Relaxed structures: GaAlNAs

Biaxial strain was applied to GaAlNAs in the (0001) plane. Positive strain is tensile. Indices refer to the conventional cell of the ordered crystal (P3m1). The atoms and the rest of the lattice relaxed, so that the only stress is the imposed one.

GaAlNAs (P3m1), -2% biaxial strain in the (0001) plane, relaxed in PBE (VASP):
{"group": "P3m1", "cell": {"a": 3.537, "c": 18.208}, "sites": [["Al", "1a", 0, 0, 0.0301], ["Al", "1a", 0, 0, 0.3607], ["Al", "1b", "1/3", "2/3", 0.1605], ["As", "1a", 0, 0, 0.7709], ["As", "1b", "1/3", "2/3", 0.296], ["As", "1b", "1/3", "2/3", 0.9672], ["Ga", "1a", 0, 0, 0.6328], ["Ga", "1b", "1/3", "2/3", 0.4953], ["Ga", "1b", "1/3", "2/3", 0.8338], ["N", "1a", 0, 0, 0.1344], ["N", "1a", 0, 0, 0.4646], ["N", "1b", "1/3", "2/3", 0.6038]]}

GaAlNAs (P3m1), -1% biaxial strain in the (0001) plane, relaxed in PBE (VASP):
{"group": "P3m1", "cell": {"a": 3.573, "c": 18.106}, "sites": [["Al", "1a", 0, 0, 0.0297], ["Al", "1a", 0, 0, 0.3603], ["Al", "1b", "1/3", "2/3", 0.1605], ["As", "1a", 0, 0, 0.7714], ["As", "1b", "1/3", "2/3", 0.2966], ["As", "1b", "1/3", "2/3", 0.9676], ["Ga", "1a", 0, 0, 0.6325], ["Ga", "1b", "1/3", "2/3", 0.495], ["Ga", "1b", "1/3", "2/3", 0.8333], ["N", "1a", 0, 0, 0.1344], ["N", "1a", 0, 0, 0.4648], ["N", "1b", "1/3", "2/3", 0.604]]}

GaAlNAs (P3m1), +1% biaxial strain in the (0001) plane, relaxed in PBE (VASP):
{"group": "P3m1", "cell": {"a": 3.645, "c": 17.91}, "sites": [["Al", "1a", 0, 0, 0.0289], ["Al", "1a", 0, 0, 0.3596], ["Al", "1b", "1/3", "2/3", 0.1605], ["As", "1a", 0, 0, 0.7722], ["As", "1b", "1/3", "2/3", 0.298], ["As", "1b", "1/3", "2/3", 0.9684], ["Ga", "1a", 0, 0, 0.6317], ["Ga", "1b", "1/3", "2/3", 0.4946], ["Ga", "1b", "1/3", "2/3", 0.832], ["N", "1a", 0, 0, 0.1346], ["N", "1a", 0, 0, 0.4653], ["N", "1b", "1/3", "2/3", 0.6043]]}

GaAlNAs (P3m1), +2% biaxial strain in the (0001) plane, relaxed in PBE (VASP):
{"group": "P3m1", "cell": {"a": 3.681, "c": 17.811}, "sites": [["Al", "1a", 0, 0, 0.0285], ["Al", "1a", 0, 0, 0.3593], ["Al", "1b", "1/3", "2/3", 0.1604], ["As", "1a", 0, 0, 0.7726], ["As", "1b", "1/3", "2/3", 0.2986], ["As", "1b", "1/3", "2/3", 0.9687], ["Ga", "1a", 0, 0, 0.6313], ["Ga", "1b", "1/3", "2/3", 0.4944], ["Ga", "1b", "1/3", "2/3", 0.8313], ["N", "1a", 0, 0, 0.1347], ["N", "1a", 0, 0, 0.4657], ["N", "1b", "1/3", "2/3", 0.6044]]}

GaAlNAs (P3m1), +2% biaxial strain in the (0001) plane, other dimensions held, relaxed in PBE (VASP):
{"group": "P3m1", "cell": {"a": 3.681, "c": 18.005}, "sites": [["Al", "1a", 0, 0, 0.0288], ["Al", "1a", 0, 0, 0.3594], ["Al", "1b", "1/3", "2/3", 0.1606], ["As", "1a", 0, 0, 0.7728], ["As", "1b", "1/3", "2/3", 0.2983], ["As", "1b", "1/3", "2/3", 0.9688], ["Ga", "1a", 0, 0, 0.6317], ["Ga", "1b", "1/3", "2/3", 0.4946], ["Ga", "1b", "1/3", "2/3", 0.8318], ["N", "1a", 0, 0, 0.1342], ["N", "1a", 0, 0, 0.4649], ["N", "1b", "1/3", "2/3", 0.604]]}
